Computed properties of Ta2Nb4CN5 (C2/m)

The starting structure is that of NbN (P6_3/mmc), with 1/3 of the Nb replaced by Ta and 1/6 of the N replaced by C in one ordered arrangement.

Method
We optimised the atoms and lattice with plane-wave r2SCAN in our DFT code, keeping the symmetry. We then ran the hybrid HSE06 (our DFT code) on the result. For comparison we relaxed it with PBEsol (our DFT code).

Computing times, on virtual CPUs of a shared AMD EPYC server
Method | k-points | One run
r2SCAN (our DFT code) | 11×11×5 | 2 min on 1 CPU
r2SCAN (VASP) | 11×11×5 | not given
PBEsol (our DFT code) | 11×11×5 | 68 s on 1 CPU
MS-B86bl (VASP) | 11×11×5 | not given
r2SCAN+SOC (our DFT code) | 11×11×5 | 85 s on 4 CPUs
HSE06 (our DFT code) | 10×10×5 | 65 s on 8 CPUs
One run is the wall time to compute the 12-atom cell from scratch, at fixed geometry with those k-points, plus any analysis of its bands, orbitals and charges, which differs between methods.

The formation energy's elemental references include diamond-cubic C. HSE06 tends to make a metal's bands too wide and its moments too large, so a GGA is often nearer to measurement. The density of states is a broadened average over interpolated bands, and can be 20% or more from the value at the Fermi level itself.

Properties
Property | Method and value
Formation energy (eV/atom) | r2SCAN gives −1.196, PBEsol gives −1.198
Volume per atom (Å³) | r2SCAN gives 10.70, PBEsol gives 10.51
Bulk modulus (GPa) | PBEsol gives 344
Density of states within 0.4 eV of E_F (states/eV per atom) | r2SCAN gives 0.28, HSE06 gives 0.23, PBEsol gives 0.28
Shear modulus (GPa) | PBEsol gives 211
Debye temperature from elasticity (K) | PBEsol gives 669

It has no band gap in r2SCAN, and the states at the Fermi level are mainly Nb d and Ta d. It has none in HSE06 either.

Stability
At 0 K, PBEsol finds no imaginary vibration at the zone centre.

Structure
The crystal is monoclinic (C2/m). Its primitive cell in POSCAR format:
Ta2Nb4CN5
1.0
0 -2.9868 0
6.1165 1.4934 0.0288
-2.877 0 7.0169
C N Nb Ta
1 5 4 2
Direct
0.5 0 0.5
0.1675 0.335 0.8338
0 0 0
0.8325 0.665 0.1662
0.6674 0.3348 0.3344
0.3326 0.6652 0.6656
0.8063 0.6127 0.8614
0.1937 0.3873 0.1386
0.4717 0.9434 0.1941
0.5283 0.0566 0.8059
0.8626 0.7251 0.4699
0.1374 0.2749 0.5301